Orthorhombic Hf3Ti5Zn2 from first principles

This crystal was derived from Ti4Zn (I4/mmm) by replacing 37.5% of the Ti by Hf in an ordered pattern.

The geometry is from r2SCAN (VASP, 450 eV cutoff) under symmetry constraints. Single-point runs followed with BEEF-vdW (VASP). Values from PBEsol (VASP) and the machine-learned potential PET-MAD-S 1.6 follow a separate relaxation.

Computing times, on virtual CPUs of a shared Intel Xeon server
Method | k-points | One run
r2SCAN (VASP) | 8×7×7 | 3.6 min on 16 CPUs
PBEsol (VASP) | 8×7×7 | 3.1 min on 4 CPUs
BEEF-vdW (VASP) | 8×7×7 | 7.4 min on 2 CPUs
PET-MAD-S 1.6 | n/a | under 1 s on 1 CPU
One run is the wall time to compute the 10-atom cell from scratch, at fixed geometry with those k-points, plus any analysis of its bands, orbitals and charges, which differs between methods.

BEEF-vdW is a GGA with nonlocal correlation for dispersion forces, fitted with surface chemistry in mind. The density of states is a broadened average over interpolated bands, and can be 20% or more from the value at the Fermi level itself.

Property | Method and value
Formation energy (eV/atom) | r2SCAN gives −0.057, PBEsol gives −0.056, PET-MAD-S 1.6 gives −0.055
Volume per atom (Å³) | r2SCAN gives 18.15, PBEsol gives 17.44, PET-MAD-S 1.6 gives 18.20
Bulk modulus (GPa) | PET-MAD-S 1.6 gives 97
Density of states within 0.4 eV of E_F (states/eV per atom) | r2SCAN gives 1.10, PBEsol gives 1.15, BEEF-vdW gives 1.23

It has no band gap in r2SCAN, and the states at the Fermi level are mainly Ti d.

At 0 K, PET-MAD-S 1.6 finds a vibration that is very soft or unstable. Its r2SCAN energy of mixing from Ti4Zn and Hf4Zn in the I4/mmm structure is +22 meV/atom.

{"space_group": "Amm2 (No. 38)", "abc_angstrom": [4.318, 4.308, 19.52], "angles": [90, 90, 90], "sites": [["Ti", "2a", 0, 0, 0.8059], ["Ti", "2b", 0.5, 0, 0.3059], ["Hf", "2b", 0.5, 0, 0.6994], ["Ti", "2a", 0, 0, 0.1956], ["Ti", "2a", 0, 0, 0.5939], ["Hf", "2b", 0.5, 0, 0.0902], ["Ti", "2b", 0.5, 0, 0.9036], ["Hf", "2a", 0, 0, 0.4079], ["Zn", "2a", 0, 0, 0.9988], ["Zn", "2b", 0.5, 0, 0.4988]]}